Relaxed structures: MgO

The amount of F in MgO was varied, by putting it in place of one O atom in cells of 54, 32 and 16 atoms. In each cell the atoms and the lattice relaxed.

MgO (Fm-3m), relaxed in PBE+D3(BJ) (CP2K):
{"group": "Fm-3m", "cell": {"a": 4.24}, "sites": [["Mg", "4a", 0, 0, 0], ["O", "4b", 0, 0, 0.5]]}

F substituting for O in MgO (Fm-3m), 3.7% F, relaxed in r2SCAN (VASP):
{"group": "Fm-3m", "cell": {"a": 12.671}, "sites": [["F", "4b", 0, 0, 0.5], ["Mg", "4a", 0, 0, 0], ["Mg", "24e", 0, 0, 0.3257], ["Mg", "32f", 0.1668, 0.1668, 0.3332], ["Mg", "48h", 0, 0.1667, 0.1667], ["O", "24e", 0, 0, 0.1656], ["O", "32f", 0.1665, 0.1665, 0.1665], ["O", "48i", 0, 0.1655, 0.3345]]}

F substituting for O in MgO (Fm-3m), 3.7% F, relaxed in PBEsol (Quantum ESPRESSO):
{"group": "Fm-3m", "cell": {"a": 12.732}, "sites": [["F", "4b", 0, 0, 0.5], ["Mg", "4a", 0, 0, 0], ["Mg", "24e", 0, 0, 0.3256], ["Mg", "32f", 0.1668, 0.1668, 0.3332], ["Mg", "48h", 0, 0.1667, 0.1667], ["O", "24e", 0, 0, 0.1656], ["O", "32f", 0.1665, 0.1665, 0.1665], ["O", "48i", 0, 0.1655, 0.3345]]}

F substituting for O in MgO (Fm-3m), 12.5% F, relaxed in PBE (GPAW):
{"group": "Fm-3m", "cell": {"a": 8.685}, "sites": [["F", "4a", 0, 0, 0], ["Mg", "8c", 0.25, 0.25, 0.25], ["Mg", "24e", 0, 0, 0.2577], ["O", "4b", 0, 0, 0.5], ["O", "24d", 0, 0.25, 0.25]]}

F substituting for O in MgO (Fm-3m), 12.5% F, relaxed in PBE+D3(BJ) (CP2K):
{"group": "Fm-3m", "cell": {"a": 8.655}, "sites": [["F", "4a", 0, 0, 0], ["Mg", "8c", 0.25, 0.25, 0.25], ["Mg", "24e", 0, 0, 0.257], ["O", "4b", 0, 0, 0.5], ["O", "24d", 0, 0.25, 0.25]]}
